Relaxed structures: Mg3Nb6O11

In Mg3Nb6O11, one Nb atom in 12 was replaced by Ti, Zr or Ta. All runs used one cell of 40 atoms, in which the atoms and the lattice relaxed.

Mg3Nb6O11 (P-3m1), relaxed in r2SCAN+D3(BJ):
{"group": "P-3m1", "cell": {"a": 6.029, "c": 7.44}, "sites": [["Mg", "1a", 0, 0, 0], ["Mg", "2d", "1/3", "2/3", 0.0763], ["Nb", "6i", 0.1545, 0.3089, 0.6533], ["O", "2d", "1/3", "2/3", 0.8128], ["O", "3f", 0, 0.5, 0.5], ["O", "6i", 0.1561, 0.3123, 0.1727]]}

Mg3Nb6O11 (P-3m1), relaxed in HISS:
{"group": "P-3m1", "cell": {"a": 6.016, "c": 7.421}, "sites": [["Mg", "1a", 0, 0, 0], ["Mg", "2d", "1/3", "2/3", 0.0755], ["Nb", "6i", 0.1539, 0.3077, 0.6524], ["O", "2d", "1/3", "2/3", 0.8092], ["O", "3f", 0, 0.5, 0.5], ["O", "6i", 0.1557, 0.3113, 0.1743]]}

Ti substituting for Nb in Mg3Nb6O11 (P-3m1), 1 in 12, spin-polarized, relaxed in r2SCAN:
40
Lattice="6.0322 -0.0069 0.0053 -3.0221 5.2205 -0.0053 0.0132 -0.0076 14.9196" pbc="T T T"
Mg 6.025 -0.003 0.011
Mg -0.001 3.476 0.572
O -0.001 1.628 1.304
O -1.609 4.405 1.293
O 1.6 4.401 1.304
O 2.998 1.745 1.414
Nb 1.397 0.794 2.605
Nb 4.617 0.81 2.609
Nb 3.021 3.607 2.605
O 3.002 -0.006 3.756
O -1.516 2.623 3.751
O 1.532 2.591 3.758
Nb -0.011 1.618 4.876
Ti -1.571 4.383 4.924
Nb 1.603 4.414 4.876
O -0.023 3.489 6.04
O 1.418 0.79 6.132
O 3.035 3.591 6.132
O 4.628 0.804 6.183
Mg 3.008 1.739 6.862
Mg -2.989 5.202 7.432
Mg 0.005 3.473 8.017
O 0.017 1.62 8.739
O -1.594 4.396 8.742
O 1.615 4.389 8.739
O 3.026 1.729 8.841
Nb 1.409 0.799 10.041
Nb 4.646 0.793 10.038
Nb 3.023 3.594 10.041
O 3.027 -0.009 11.186
O -1.501 2.604 11.181
O 1.515 2.601 11.185
Nb 0.006 1.607 12.326
Nb -1.615 4.408 12.325
Nb 1.622 4.405 12.326
O 0.003 3.474 13.523
O 1.418 0.81 13.629
O 4.627 0.804 13.634
O 3.018 3.581 13.629
Mg 3.021 1.731 14.354

Ti substituting for Nb in Mg3Nb6O11 (P-3m1), 1 in 12, spin-polarized, relaxed in PBEsol:
40
Lattice="6.0035 -0.0091 0.0063 -3.0096 5.1947 -0.0063 0.0155 -0.0089 14.9156" pbc="T T T"
Mg 5.995 -0.004 0.014
Mg -0.004 3.459 0.574
O -0.003 1.62 1.313
O -1.606 4.384 1.299
O 1.59 4.378 1.313
O 2.988 1.732 1.415
Nb 1.396 0.793 2.608
Nb 4.588 0.808 2.613
Nb 3.005 3.58 2.608
O 2.99 -0.004 3.758
O 1.53 2.574 3.761
O 4.492 2.598 3.758
Nb -0.008 1.617 4.873
Ti -1.563 4.36 4.91
Nb 1.59 4.384 4.873
O -0.025 3.471 6.035
O 1.41 0.786 6.122
O 3.018 3.572 6.122
O 4.61 0.796 6.173
Mg 2.995 1.728 6.856
Mg -2.975 5.174 7.427
Mg 0.005 3.454 8.012
O 0.018 1.61 8.748
O 1.609 4.365 8.748
O 3.014 1.717 8.838
O -1.587 4.373 8.75
Nb 1.411 0.797 10.04
Nb 4.62 0.79 10.038
Nb 3.009 3.566 10.04
O 3.014 -0.012 11.184
O -1.492 2.59 11.178
O 1.508 2.586 11.182
Nb 0.008 1.605 12.32
Nb -1.602 4.382 12.319
Nb 1.608 4.377 12.32
O 0.002 3.456 13.52
O 1.411 0.805 13.614
O 4.607 0.797 13.619
O 3.003 3.561 13.614
Mg 3.009 1.72 14.351

Ti substituting for Nb in Mg3Nb6O11 (P-3m1), 1 in 12, spin-polarized, relaxed in r2SCAN+D3(BJ):
40
Lattice="6.0123 -0.0078 0.005 -3.0129 5.2029 -0.005 0.0124 -0.0071 14.8697" pbc="T T T"
Mg 6.006 -0.004 0.011
Mg -0.001 3.464 0.568
O -0.001 1.625 1.294
O -1.602 4.388 1.281
O 1.592 4.383 1.294
O 2.991 1.736 1.405
Nb 1.393 0.79 2.593
Nb 4.602 0.807 2.598
Nb 3.011 3.594 2.593
O 2.991 -0.006 3.745
O -1.512 2.615 3.74
O 1.529 2.581 3.748
Nb -0.013 1.613 4.863
Ti -1.569 4.369 4.91
Nb 1.596 4.399 4.863
O -0.027 3.479 6.024
O 1.415 0.79 6.116
O 3.023 3.575 6.116
O 4.609 0.802 6.169
Mg 2.997 1.733 6.841
Mg -2.981 5.184 7.407
Mg 0.003 3.462 7.988
O 0.016 1.618 8.705
O -1.588 4.38 8.708
O 1.607 4.372 8.705
O 3.016 1.722 8.809
Nb 1.405 0.796 10.004
Nb 4.63 0.79 10.001
Nb 3.012 3.581 10.004
O 3.016 -0.009 11.149
O -1.496 2.595 11.144
O 1.509 2.592 11.148
Nb 0.006 1.602 12.287
Nb -1.611 4.394 12.287
Nb 1.615 4.389 12.287
O 0.001 3.463 13.48
O 1.414 0.809 13.588
O 4.609 0.803 13.593
O 3.006 3.566 13.588
Mg 3.011 1.725 14.308

Zr substituting for Nb in Mg3Nb6O11 (P-3m1), 1 in 12, spin-polarized, relaxed in r2SCAN:
40
Lattice="6.0669 -0.0177 -0.0007 -3.0488 5.2452 0.0007 -0.0018 0.0011 14.9936" pbc="T T T"
Mg -0.013 3.492 0.554
O 0.008 1.635 1.277
O -1.626 4.424 1.274
O 1.606 4.403 1.277
O 3.04 1.73 1.384
Nb 1.403 0.808 2.57
Nb 4.664 0.792 2.582
Nb 3.02 3.609 2.57
O 3.062 0.016 3.716
O 4.535 2.568 3.716
O 1.533 2.6 3.759
Nb -0.022 1.623 4.889
Nb 1.602 4.435 4.889
Zr -1.546 4.378 4.987
O 0.028 3.469 6.147
O 1.391 0.85 6.226
O 4.614 0.821 6.185
O 2.978 3.598 6.226
Mg 2.999 1.753 6.944
Mg 6.039 -0.002 7.496
Mg -0.007 3.489 8.119
O -0.009 1.632 8.815
O -1.636 4.43 8.802
O 1.6 4.42 8.815
O 3.032 1.735 8.92
Nb 1.4 0.805 10.104
Nb 4.658 0.796 10.109
Nb 3.021 3.613 10.104
O 3.03 -0.008 11.247
O -1.527 2.626 11.248
O 1.505 2.616 11.244
Nb -0.007 1.619 12.388
Nb -1.647 4.436 12.388
Nb 1.612 4.424 12.388
O -0.02 3.496 13.575
O 1.412 0.818 13.682
O 4.646 0.802 13.687
O 3.016 3.596 13.682
Mg 3.031 1.735 14.401
Mg -0.001 0.001 14.979

Zr substituting for Nb in Mg3Nb6O11 (P-3m1), 1 in 12, spin-polarized, relaxed in PBEsol:
40
Lattice="6.0353 -0.0134 -0.0006 -3.0293 5.22 0.0006 -0.0015 0.0009 14.98" pbc="T T T"
Mg -0.012 3.478 0.557
O 0.008 1.628 1.284
O -1.616 4.404 1.292
O 1.6 4.386 1.284
O 3.023 1.726 1.389
Nb 1.402 0.814 2.575
Nb 4.636 0.795 2.581
Nb 3.002 3.586 2.575
O 3.047 0.02 3.708
O 4.512 2.558 3.708
O 1.526 2.59 3.755
Nb -0.018 1.628 4.881
Nb 1.587 4.408 4.881
Zr -1.533 4.356 4.967
O 0.04 3.448 6.14
O 1.379 0.847 6.211
O 4.594 0.818 6.166
O 2.962 3.588 6.211
Mg 2.985 1.748 6.931
Mg 6.008 0.002 7.487
Mg -0.004 3.473 8.111
O -0.009 1.622 8.819
O -1.625 4.409 8.805
O 1.597 4.403 8.819
O 3.017 1.729 8.91
Nb 1.399 0.805 10.097
Nb 4.628 0.799 10.103
Nb 3.008 3.592 10.097
O -1.516 2.613 11.238
O 1.5 2.605 11.235
O -0.014 5.213 11.238
Nb -0.005 1.618 12.375
Nb -1.628 4.411 12.374
Nb 1.602 4.401 12.375
O -0.016 3.48 13.564
O 1.406 0.812 13.661
O 4.624 0.801 13.665
O 3.005 3.583 13.661
Mg 3.016 1.73 14.389
Mg -3.028 5.219 14.969

Zr substituting for Nb in Mg3Nb6O11 (P-3m1), 1 in 12, spin-polarized, relaxed in r2SCAN+D3(BJ):
40
Lattice="6.0469 -0.017 -0.0007 -3.0381 5.2283 0.0007 -0.0016 0.0009 14.939" pbc="T T T"
Mg -0.013 3.482 0.551
O 0.008 1.632 1.267
O -1.618 4.408 1.265
O 1.599 4.388 1.267
O 3.029 1.725 1.377
Nb 1.399 0.806 2.559
Nb 4.648 0.791 2.57
Nb 3.01 3.597 2.559
O 3.051 0.015 3.702
O 1.529 2.592 3.745
O 4.521 2.561 3.702
Nb -0.02 1.619 4.873
Nb 1.597 4.419 4.873
Zr -1.54 4.363 4.97
O 0.031 3.456 6.128
O 1.388 0.848 6.209
O 4.597 0.82 6.167
O 2.968 3.585 6.209
Mg 2.991 1.748 6.92
Mg 6.019 -0.001 7.469
Mg -0.007 3.478 8.089
O -0.009 1.629 8.778
O -1.628 4.414 8.764
O 1.593 4.405 8.778
O 3.022 1.729 8.884
Nb 1.396 0.803 10.065
Nb 4.642 0.794 10.07
Nb 3.011 3.601 10.065
O 3.02 -0.008 11.206
O -1.521 2.617 11.207
O 1.5 2.608 11.203
Nb -0.006 1.615 12.345
Nb -1.641 4.422 12.345
Nb 1.607 4.409 12.345
O -0.019 3.485 13.529
O 1.41 0.817 13.638
O 4.629 0.802 13.642
O 3.006 3.582 13.638
Mg 3.021 1.73 14.35
Mg -0.001 0.001 14.924

Ta substituting for Nb in Mg3Nb6O11 (P-3m1), 1 in 12, relaxed in r2SCAN:
40
Lattice="6.0504 -0.0029 0.0011 -3.0277 5.2383 -0.0011 0.0028 -0.0016 14.9324" pbc="T T T"
Mg 6.046 -0.001 0.002
Mg -0.007 3.494 0.57
O -0.006 1.636 1.296
O -1.616 4.423 1.287
O 1.603 4.423 1.296
O 3.029 1.742 1.401
Nb 1.396 0.81 2.587
Nb 4.646 0.808 2.596
Nb 3.019 3.622 2.587
O -1.507 2.629 3.749
O 1.515 2.616 3.736
O -0.007 5.226 3.749
Nb 0.002 1.611 4.871
Ta -1.623 4.428 4.871
Nb 1.628 4.428 4.871
O -0.029 3.507 6.058
O 1.434 0.795 6.169
O 4.646 0.808 6.181
O 3.051 3.597 6.169
Mg 3.038 1.737 6.896
Mg -3.022 5.235 7.466
Mg -0.004 3.492 8.035
O 0.003 1.632 8.757
O -1.611 4.42 8.761
O 1.611 4.416 8.757
O 3.027 1.743 8.867
Nb 1.402 0.807 10.058
Nb 4.651 0.805 10.056
Nb 3.025 3.617 10.058
O 3.026 -0.002 11.199
O 1.512 2.617 11.198
O 4.537 2.616 11.199
Nb 0 1.617 12.34
Nb -1.626 4.429 12.341
Nb 1.622 4.427 12.34
O -0.002 3.492 13.53
O 1.414 0.817 13.637
O 4.636 0.814 13.638
O 3.022 3.603 13.637
Mg 3.026 1.743 14.363

Ta substituting for Nb in Mg3Nb6O11 (P-3m1), 1 in 12, relaxed in PBEsol:
40
Lattice="6.0214 -0.0029 0.0008 -3.0133 5.2133 -0.0008 0.002 -0.0011 14.9285" pbc="T T T"
Mg 6.018 -0.001 0.001
Mg -0.007 3.477 0.571
O -0.005 1.626 1.306
O -1.61 4.403 1.298
O 1.597 4.402 1.306
O 3.015 1.733 1.398
Nb 1.396 0.81 2.589
Nb 4.619 0.807 2.598
Nb 3.005 3.597 2.589
O -1.5 2.614 3.745
O 1.508 2.603 3.735
O -0.005 5.203 3.745
Nb 0.002 1.611 4.867
Ta -1.61 4.403 4.867
Nb 1.614 4.403 4.867
O -0.027 3.489 6.06
O 1.424 0.793 6.159
O 4.624 0.804 6.167
O 3.033 3.581 6.159
Mg 3.022 1.729 6.894
Mg -3.009 5.211 7.465
Mg -0.004 3.476 8.036
O 0.002 1.623 8.767
O -1.605 4.4 8.77
O 1.604 4.397 8.767
O 3.012 1.735 8.864
Nb 1.401 0.807 10.058
Nb 4.622 0.805 10.057
Nb 3.009 3.593 10.058
O 3.011 -0.001 11.196
O 1.504 2.605 11.196
O 4.515 2.603 11.196
Nb -0.001 1.616 12.334
Nb -1.613 4.405 12.335
Nb 1.608 4.403 12.334
O -0.003 3.475 13.528
O 1.405 0.812 13.623
O 4.615 0.809 13.623
O 3.007 3.587 13.623
Mg 3.011 1.735 14.357

Ta substituting for Nb in Mg3Nb6O11 (P-3m1), 1 in 12, relaxed in r2SCAN+D3(BJ):
40
Lattice="6.0306 -0.0029 0.0012 -3.0178 5.2213 -0.0012 0.0029 -0.0017 14.8798" pbc="T T T"
Mg 6.027 0 0.002
Mg -0.007 3.483 0.566
O -0.006 1.633 1.287
O -1.608 4.408 1.277
O 1.596 4.407 1.287
O 3.019 1.736 1.393
Nb 1.392 0.808 2.576
Nb 4.63 0.806 2.585
Nb 3.01 3.609 2.576
O -1.502 2.62 3.735
O 1.51 2.607 3.723
O -0.007 5.209 3.735
Nb 0.002 1.607 4.857
Ta -1.617 4.413 4.856
Nb 1.622 4.413 4.857
O -0.029 3.495 6.04
O 1.431 0.794 6.153
O 4.629 0.807 6.164
O 3.041 3.582 6.153
Mg 3.027 1.731 6.874
Mg -3.012 5.218 7.44
Mg -0.003 3.481 8.006
O 0.004 1.629 8.722
O -1.603 4.404 8.725
O 1.604 4.401 8.722
O 3.017 1.737 8.833
Nb 1.398 0.805 10.02
Nb 4.635 0.803 10.019
Nb 3.015 3.605 10.02
O 3.017 -0.002 11.159
O 1.507 2.609 11.159
O 4.523 2.607 11.159
Nb 0 1.612 12.299
Nb -1.62 4.414 12.3
Nb 1.616 4.412 12.299
O -0.002 3.48 13.485
O 1.412 0.816 13.594
O 4.618 0.812 13.595
O 3.012 3.588 13.594
Mg 3.016 1.738 14.314

Ta substituting for Nb in Mg3Nb6O11 (P-3m1), 1 in 12, relaxed in HISS:
40
Lattice="6.0189 -0.0033 0.0012 -3.0124 5.2109 -0.0012 0.003 -0.0017 14.8439" pbc="T T T"
Mg 6.015 -0.001 0.001
Mg -0.007 3.476 0.559
O -0.006 1.625 1.295
O -1.61 4.401 1.285
O 1.596 4.4 1.295
O 3.013 1.732 1.415
Nb 1.384 0.803 2.575
Nb 4.627 0.8 2.583
Nb 3.004 3.607 2.575
O -1.499 2.612 3.724
O 1.505 2.603 3.712
O -0.005 5.2 3.724
Nb 0.003 1.597 4.838
Ta -1.617 4.406 4.839
Nb 1.624 4.406 4.838
O -0.026 3.487 6.001
O 1.424 0.791 6.128
O 4.623 0.803 6.136
O 3.034 3.579 6.128
Mg 3.023 1.727 6.865
Mg -3.008 5.208 7.422
Mg -0.004 3.474 7.983
O 0.003 1.621 8.714
O -1.605 4.398 8.717
O 1.604 4.394 8.714
O 3.012 1.733 8.839
Nb 1.39 0.8 10.003
Nb 4.631 0.798 10.002
Nb 3.008 3.603 10.003
O 3.01 -0.002 11.132
O 1.504 2.603 11.132
O 4.514 2.601 11.132
Nb 0 1.603 12.263
Nb -1.623 4.409 12.263
Nb 1.618 4.407 12.263
O -0.003 3.473 13.425
O 1.405 0.812 13.548
O 4.614 0.808 13.549
O 3.006 3.585 13.548
Mg 3.01 1.734 14.285
